Relaxed structures: Fe2Co2Al

Films of Fe2Co2Al were cut with (0001) or (10-11) faces. Each has the bulk's composition, and bare surfaces. Indices refer to the conventional cell of the ordered crystal (R-3m). The in-plane lattice was held at the bulk's, and all atoms relaxed.

Fe2Co2Al (R-3m), spin-polarized, relaxed in PBEsol (GPAW):
{"group": "R-3m", "cell": {"a": 3.968, "c": 12.382}, "sites": [["Al", "3a", 0, 0, 0], ["Co", "6c", 0, 0, 0.4018], ["Fe", "6c", 0, 0, 0.2035]]}

The (0001) surface of Fe2Co2Al (R-3m), 12.3 Å film, spin-polarized, relaxed in r2SCAN (VASP):
15
Lattice="4.0042 0 0 -2.0021 3.4677 0 0 0 24.4345" pbc="T T F"
Fe 0 0 6.577
Co 0 2.312 7.246
Al 2.002 1.156 7.998
Co 0 0 8.916
Fe 0 2.312 9.65
Fe 2.002 1.156 10.63
Co 0 0 11.351
Al 0 2.312 12.217
Co 2.002 1.156 13.084
Fe 0 0 13.804
Fe 0 2.312 14.785
Co 2.002 1.156 15.519
Al 0 0 16.437
Co 0 2.312 17.189
Fe 2.002 1.156 17.857

The (0001) surface of Fe2Co2Al (R-3m), 12.3 Å film, spin-polarized, relaxed in PBEsol (GPAW):
15
Lattice="3.9677 0 0 -1.9838 3.4361 0 0 0 24.4345" pbc="T T F"
Fe 0 0 6.621
Co 0 2.291 7.337
Al 1.984 1.145 7.971
Co 0 0 8.944
Fe 0 2.291 9.71
Fe 1.984 1.145 10.596
Co 0 0 11.372
Al 0 2.291 12.217
Co 1.984 1.145 13.062
Fe 0 0 13.838
Fe 0 2.291 14.724
Co 1.984 1.145 15.49
Al 0 0 16.464
Co 0 2.291 17.098
Fe 1.984 1.145 17.813

The (10-11) surface of Fe2Co2Al (R-3m), 9.9 Å film, spin-polarized, relaxed in r2SCAN (VASP):
15
Lattice="4.7698 0.0013 0 -1.6818 3.6339 0 0 0 22.2499" pbc="T T F"
Co 1.511 2.905 6.53
Fe 0.777 0.36 7.094
Al 3.09 1.43 7.697
Fe 0.547 2.459 8.502
Co 2.724 3.467 9.089
Co 1.767 0.818 9.784
Fe 3.894 1.802 10.448
Al 1.405 2.856 11.125
Fe 0.598 0.277 11.802
Co 2.725 1.261 12.466
Co 0.086 2.246 13.161
Fe 2.263 3.253 13.748
Al 1.402 0.649 14.553
Fe 3.714 1.719 15.156
Co 1.299 2.807 15.72

The (10-11) surface of Fe2Co2Al (R-3m), 9.9 Å film, spin-polarized, relaxed in PBEsol (GPAW):
15
Lattice="4.7206 -0.0013 0 -1.6664 3.6008 0 0 0 22.2499" pbc="T T F"
Co 1.568 2.912 6.598
Fe 0.812 0.376 7.149
Al 3.099 1.434 7.696
Fe 0.526 2.43 8.523
Co 2.69 3.431 9.121
Co 1.779 0.823 9.784
Fe -0.824 1.804 10.455
Al 1.389 2.829 11.125
Fe 0.548 0.254 11.795
Co 2.666 1.234 12.466
Co 0.088 2.227 13.129
Fe 2.252 3.228 13.727
Al 1.345 0.623 14.554
Fe 3.633 1.681 15.101
Co 1.21 2.746 15.652
